Crystal record: Sc2SeP (R3m)

Sc2SeP was modelled from Sc2SeS (R3m) by replacing S by P.

How was it computed?
r2SCAN: meta-GGA DFT, gave the structure
HSE06: hybrid DFT, relaxed for itself

Computing times, on virtual CPUs of a shared AMD EPYC server
Method | k-points | One run
r2SCAN | 12×12×12 | 53 s on 1 CPU
HSE06 | 10×10×10 | 75 s on 8 CPUs
One run is the wall time to compute the 4-atom cell from scratch, at fixed geometry with those k-points, plus any analysis of its bands, orbitals and charges, which differs between methods.

The formation energy's elemental references include orthorhombic P. The plasma energy is the unscreened one, from the bands' slopes on the Fermi surface, which was sampled on a fine grid of its own, and not on the k-mesh. It is not the plasmon's energy, which is shifted by transitions between bands. Among metals that have been measured, Drude fits to optical data mostly come within 10% of such values for simple and noble metals. They are up to about 40% lower for transition metals and their compounds, and lower still for strongly correlated ones. The mean over directions is a root mean square, and can be far from the value in any one direction: here the values in the basal plane and along c differ by a factor of up to 3.1. The resistivity is only the part that phonons cause in a perfect, ordered crystal, by the Boltzmann equation with harmonic phonons and no thermal expansion. In tests, half of 74 compounds measured 1.1 to 2 times r2SCAN's value, or 1.2 to 2.1 times PBEsol's, in part from their defects. A quarter measured more, carbides often several times as much, and a few about a third less than was computed. The mean over directions is the inverse of the mean conductivity, and is near a polycrystal's value. HSE06 tends to make a metal's bands too wide and its moments too large, so a GGA is often nearer to measurement.

What does the calculation predict?
Property | Method and value
Formation energy (eV/atom) | r2SCAN gives −1.795, HSE06 gives −1.771
Volume per atom (Å³) | r2SCAN gives 19.80, HSE06 gives 19.61
Resistivity from phonons at 300 K (mean over directions), in μΩ cm | r2SCAN gives 35.1
Drude plasma energy (mean over directions), in eV | r2SCAN gives 3.19

It has no band gap in r2SCAN, and the states at the Fermi level are mainly Sc d. It has none in HSE06 either.

What is known of its stability?
At 0 K, r2SCAN finds no imaginary vibration in a supercell of 256 atoms.

Where are the atoms?
The crystal is trigonal (R3m). Its primitive cell in extended XYZ format, in Å:
4
Lattice="1.8703 3.2395 0 -1.8703 3.2395 0 0 -2.1597 6.5359" pbc="T T T"
P 0 2.16 1.412
Sc 0 4.319 6.535
Sc 0 4.319 2.901
Se 0 2.16 4.748